Computed properties of Al6N3PAs2 (Cm)

The starting structure is that of AlN (P6_3mc), with 1/6 of the N replaced by P and 1/3 of the N replaced by As in one ordered arrangement.

PBEsol: plane-wave DFT (Quantum ESPRESSO), gave the structure
PET-OMAD-S: machine-learned potential, relaxed for itself
r2SCAN+rVV10: meta-GGA DFT (VASP), at the PBEsol geometry

Computing times, on virtual CPUs of a shared server
Method | k-points | One run
PBEsol (Quantum ESPRESSO) | 10×10×4 | 2.9 min on 8 CPUs
r2SCAN+rVV10 (VASP) | 10×10×4 | not given
PET-OMAD-S | n/a | under 1 s on 1 CPU
One run is the wall time to compute the 12-atom cell from scratch, at fixed geometry with those k-points, plus any analysis of its bands, orbitals and charges, which differs between methods.

The density of states is a broadened average over interpolated bands, and can be 20% or more from the value at the Fermi level itself. The formation energy's elemental references include orthorhombic P.

Property | Method and value
Band gap (eV) | PBEsol gives 0.00, r2SCAN+rVV10 gives 0.44
Formation energy (eV/atom) | PBEsol gives −0.707, PET-OMAD-S gives −0.704
Volume per atom (Å³) | PBEsol gives 15.24, PET-OMAD-S gives 15.28
Bulk modulus (GPa) | PET-OMAD-S gives 111
Density of states within 0.4 eV of E_F (states/eV per atom) | PBEsol gives 0.03

It has no band gap in PBEsol.

At 0 K, PET-OMAD-S finds no imaginary vibration in a supercell of 24 atoms.

data_Al6N3PAs2
_symmetry_space_group_name_H-M 'Cm'
_symmetry_Int_Tables_number 8
_cell_length_a 13.17
_cell_length_b 3.505
_cell_length_c 8.219
_cell_angle_alpha 90
_cell_angle_beta 105.47
_cell_angle_gamma 90
loop_
_atom_site_label
_atom_site_fract_x
_atom_site_fract_y
_atom_site_fract_z
N1 0.0006 0 0.3447
N2 0.6465 0 0.6726
N3 0.5844 0 0.0769
Al1 0.4198 0 0.3108
Al2 0.7658 0 0.5865
Al3 0.0839 0 0.5804
Al4 0.4527 0 0.9152
Al5 0.6773 0 0.9217
Al6 0.0979 0 0.1987
P1 0.2606 0 0.4035
As1 0.9484 0 0.7273
As2 0.3021 0 0.0217